Relaxed structures: In4AlP2Sb3

Shear strain was applied to In4AlP2Sb3 between [001] and [010]. The strain is the decrease of the right angle between them, in hundredths of a radian. Indices refer to the conventional cell of the ordered crystal (C2). Only the atoms relaxed in the strained cells.

In4AlP2Sb3 (C2), relaxed in PBEsol (GPAW):
{"group": "C2", "cell": {"a": 13.641, "b": 6.17, "c": 9.707, "beta": 134.56}, "sites": [["Al", "2b", 0, 0.9448, 0.5], ["In", "4c", 0.0891, 0.3748, 0.8777], ["In", "4c", 0.207, 0.8996, 0.3251], ["P", "4c", 0.1011, 0.138, 0.4114], ["Sb", "2a", 0, 0.6482, 0], ["Sb", "4c", 0.1879, 0.6661, 0.7784]]}

In4AlP2Sb3 (C2), +1.8% shear strain between [001] and [010], relaxed in r2SCAN (VASP):
10
Lattice="-4.7861 3.064 -4.894 -4.842 -3.1507 -4.894 -0.1437 -0.0013 9.7914" pbc="T T T"
In -6.872 -0.843 -5.756
In -8.584 -0.699 -2.018
Sb -4.003 -2.108 -1.848
P -6.71 0.794 -0.983
Al -4.884 -0.388 0.006
P -3.052 0.824 0.98
Sb -5.819 -2.12 1.834
In -1.187 -0.64 2.035
Sb -4.958 0.877 4.884
In -2.905 -0.799 5.778

In4AlP2Sb3 (C2), +1.8% shear strain between [001] and [010], relaxed in PBEsol (GPAW):
10
Lattice="-4.757 3.0418 -4.8607 -4.8125 -3.1279 -4.8607 -0.1371 -0.0013 9.7189" pbc="T T T"
In -6.827 -0.838 -5.718
In -8.53 -0.692 -2.007
Sb -3.975 -2.097 -1.836
P -6.676 0.792 -0.987
Al -4.85 -0.385 0.004
P -3.021 0.824 0.978
Sb -5.783 -2.11 1.816
In -1.174 -0.634 2.018
Sb -4.922 0.87 4.844
In -2.885 -0.795 5.734

In4AlP2Sb3 (C2), +3.6% shear strain between [001] and [010], relaxed in r2SCAN (VASP):
10
Lattice="-4.7582 3.0207 -4.894 -4.87 -3.1941 -4.894 -0.1437 -0.0025 9.7914" pbc="T T T"
In -6.875 -0.909 -5.747
In -8.583 -0.772 -2.011
Sb -4.028 -2.146 -1.856
P -6.705 0.735 -0.986
Al -4.881 -0.432 0.011
P -3.048 0.796 0.978
Sb -5.844 -2.17 1.825
In -1.186 -0.655 2.041
Sb -4.958 0.833 4.87
In -2.907 -0.821 5.787

In4AlP2Sb3 (C2), +3.6% shear strain between [001] and [010], relaxed in PBEsol (GPAW):
10
Lattice="-4.7292 2.9988 -4.8606 -4.8403 -3.171 -4.8607 -0.1371 -0.0025 9.7189" pbc="T T T"
In -6.829 -0.903 -5.709
In -8.529 -0.765 -2
Sb -4 -2.135 -1.845
P -6.671 0.733 -0.99
Al -4.847 -0.428 0.01
P -3.017 0.796 0.975
Sb -5.809 -2.16 1.807
In -1.173 -0.65 2.025
Sb -4.923 0.826 4.83
In -2.888 -0.817 5.743

In4AlP2Sb3 (C2), +5.4% shear strain between [001] and [010], relaxed in r2SCAN (VASP):
10
Lattice="-4.7302 2.9773 -4.894 -4.898 -3.2374 -4.894 -0.1437 -0.0038 9.7914" pbc="T T T"
In -6.877 -0.976 -5.738
In -8.582 -0.846 -2.005
Sb -4.053 -2.184 -1.864
P -6.701 0.676 -0.988
Al -4.879 -0.477 0.015
P -3.043 0.767 0.975
Sb -5.869 -2.22 1.816
In -1.185 -0.67 2.048
Sb -4.958 0.789 4.857
In -2.91 -0.843 5.796

In4AlP2Sb3 (C2), +5.4% shear strain between [001] and [010], relaxed in PBEsol (GPAW):
10
Lattice="-4.7014 2.9558 -4.8606 -4.8681 -3.214 -4.8607 -0.1371 -0.0038 9.7189" pbc="T T T"
In -6.831 -0.969 -5.699
In -8.528 -0.837 -1.993
Sb -4.025 -2.172 -1.854
P -6.666 0.674 -0.992
Al -4.844 -0.472 0.016
P -3.012 0.768 0.972
Sb -5.834 -2.209 1.798
In -1.172 -0.665 2.033
Sb -4.923 0.783 4.816
In -2.891 -0.839 5.752
